Hexagonal Mg3Rh2CuIn3 from first principles

Mg3Rh2CuIn3 was built from Mg3Rh2PtIn3 (P-62m) by replacing Pt by Cu.

r2SCAN: meta-GGA DFT (our DFT code), gave the structure
HSE06: hybrid DFT (our DFT code), relaxed for itself
PBEsol: plane-wave DFT (our DFT code), relaxed for itself

Computing times, on virtual CPUs of a shared AMD EPYC server
Method | k-points | One run
r2SCAN (our DFT code) | 5×5×10 | 51 s on 1 CPU
PBEsol (our DFT code) | 5×5×10 | 30 s on 1 CPU
MS2 (GPAW) | 5×5×10 | not given
HSE06 (our DFT code) | 5×5×10 | 62 s on 6 CPUs
PBEsol+DMFT (w2dynamics) | 12×6×6 | not given
One run is the wall time to compute the 9-atom cell from scratch, at fixed geometry with those k-points, plus any analysis of its bands, orbitals and charges, which differs between methods. DMFT's k-points and times are for primitive cells, which can have fewer atoms, and one run covers its bands and all the iterations of its loop.

The resistivity is only the part that phonons cause in a perfect, ordered crystal, by the Boltzmann equation with harmonic phonons and no thermal expansion. In tests, half of 74 compounds measured 1.1 to 2 times r2SCAN's value, or 1.2 to 2.1 times PBEsol's, in part from their defects. A quarter measured more, carbides often several times as much, and a few about a third less than was computed. The mean over directions is the inverse of the mean conductivity, and is near a polycrystal's value. HSE06 tends to make a metal's bands too wide and its moments too large, so a GGA is often nearer to measurement.

The crystal is hexagonal (P-62m). Its primitive cell in extended XYZ format, in Å:
9
Lattice="7.5498 0 0 -3.7749 6.5383 0 0 0 3.1801" pbc="T T T"
Mg -2.722 4.714 0
Mg 5.444 0 0
Mg 1.053 1.824 0
Rh 3.775 2.179 0
Rh 0 4.359 0
In -1.439 2.493 1.59
In 2.879 0 1.59
In 2.336 4.045 1.59
Cu 0 0 1.59

Method | Formation energy (eV/atom) | Volume per atom (Å³) | Resistivity from phonons at 300 K (mean over directions), in μΩ cm | Bulk modulus (GPa)
r2SCAN | −0.320 | 17.44 | 18.6 | n/a
HSE06 | −0.386 | 17.52 | n/a | n/a
PBEsol | −0.283 | 17.21 | 18.1 | 98

It has no band gap in r2SCAN, and the states at the Fermi level are mainly In p and Rh d. It has none in HSE06 either. Dynamical mean-field theory (PBEsol+DMFT in w2dynamics; U = 4.5 eV and J = 0.67 eV on Rh d) describes the paramagnet at 600 K. Such results depend on U and J. The paramagnet is a Fermi liquid. It has a mass enhancement of 1.1 and no large unscreened d moment.

At 0 K, r2SCAN finds no imaginary vibration in a supercell of 144 atoms.